Relaxed structures: ZrVI6

One point defect at a time was put into ZrVI6: I vacancy; Ar interstitial. The perfect cell has 24 atoms. Its lattice was held, and the atoms relaxed.

ZrVI6 (P-31m), spin-polarized, not the ground state, relaxed in rVV10 (our DFT code):
{"group": "P-31m", "cell": {"a": 7.138, "c": 6.754}, "sites": [["I", "6k", 0, 0.3252, 0.2556], ["V", "1b", 0, 0, 0.5], ["Zr", "1a", 0, 0, 0]]}

A neutral I vacancy in ZrVI6 (P-31m), 24-atom cell, spin-polarized, not the ground state, relaxed in r2SCAN+D3(BJ) (our DFT code):
23
Lattice="7.2132 0 6.7449 -3.6066 6.2468 6.7449 -3.6066 -6.2468 6.7449" pbc="T T T"
V -0.174 0 3.545
I 4.694 0 4.753
I -2.464 -4.282 5.012
I 1.116 -1.969 5.04
I 1.116 1.969 5.04
I -2.464 4.282 5.012
I -2.371 0 5.16
Zr -0.005 0 6.849
I -1.107 -2.012 8.508
I 2.333 0 8.473
I -1.107 2.012 8.508
V 0.038 0 10.171
I 1.176 -1.982 11.811
I -2.259 0 11.805
I 1.176 1.982 11.811
Zr 0.027 0 13.582
I 2.702 -4.311 15.155
I -1.123 -2.033 15.207
I -1.123 2.033 15.207
I 2.702 4.311 15.155
I 2.332 0 15.254
V -0.022 0 16.819
Zr -0.329 0 19.843

A neutral I vacancy in ZrVI6 (P-31m), 24-atom cell, spin-polarized, not the ground state, relaxed in rVV10 (our DFT code):
23
Lattice="7.138 0 6.7543 -3.569 6.1817 6.7543 -3.569 -6.1817 6.7543" pbc="T T T"
V -0.184 0 3.564
I 4.596 0 4.725
I -2.393 -4.196 5.019
I 1.133 -1.989 5.028
I 1.133 1.989 5.028
I -2.393 4.196 5.019
I -2.4 0 5.159
Zr -0.004 0 6.865
I -1.114 -2.042 8.534
I 2.361 0 8.503
I -1.114 2.042 8.534
V 0.035 0 10.199
I 1.184 -2.008 11.82
I -2.292 0 11.817
I 1.184 2.008 11.82
Zr 0.023 0 13.599
I 2.635 -4.237 15.181
I -1.118 -2.064 15.244
I -1.118 2.064 15.244
I 2.635 4.237 15.181
I 2.368 0 15.281
V -0.006 0 16.835
Zr -0.333 0 19.852

A neutral I vacancy in ZrVI6 (P-31m), 24-atom cell, spin-polarized, not the ground state, relaxed in LDA (SIESTA):
23
Lattice="6.9303 0 6.4508 -3.4652 6.0018 6.4508 -3.4652 -6.0018 6.4508" pbc="T T T"
V -0.163 0 3.417
I 4.462 0 4.504
I -2.309 -4.068 4.817
I 1.134 -1.951 4.792
I 1.134 1.951 4.792
I -2.309 4.068 4.817
I -2.358 0 4.91
Zr -0.012 0 6.556
I 2.311 0 8.142
I -1.096 -2.012 8.168
I -1.096 2.012 8.168
V 0.029 0 9.721
I 1.174 -1.978 11.24
I -2.26 0 11.243
I 1.174 1.978 11.24
Zr 0.023 0 12.907
I 2.482 -4.079 14.55
I 2.482 4.079 14.55
I -1.058 -2.02 14.557
I 2.315 0 14.585
I -1.058 2.02 14.557
V 0.014 0 16.085
Zr -0.337 0 19.035

A neutral Ar interstitial in ZrVI6 (P-31m), 24-atom cell, spin-polarized, not the ground state, relaxed in r2SCAN+D3(BJ) (our DFT code):
{"group": "R32", "cell": {"a": 12.494, "c": 20.235}, "sites": [["Ar", "3b", 0, 0, 0.5], ["I", "18f", 0.0824, 0.5531, 0.0804], ["I", "18f", 0.0987, 0.5465, 0.4115], ["I", "18f", 0.1026, 0.8823, 0.0849], ["V", "9d", 0, 0.6769, 0], ["Zr", "9e", 0, 0.6536, 0.5]]}

A neutral Ar interstitial in ZrVI6 (P-31m), 24-atom cell, spin-polarized, not the ground state, relaxed in rVV10 (our DFT code):
{"group": "R32", "cell": {"a": 12.363, "c": 20.263}, "sites": [["Ar", "3a", 0, 0, 0], ["I", "18f", 0.0841, 0.5488, 0.5794], ["I", "18f", 0.103, 0.5472, 0.9114], ["I", "18f", 0.1063, 0.8863, 0.5838], ["V", "9e", 0, 0.6754, 0.5], ["Zr", "9d", 0, 0.6552, 0]]}
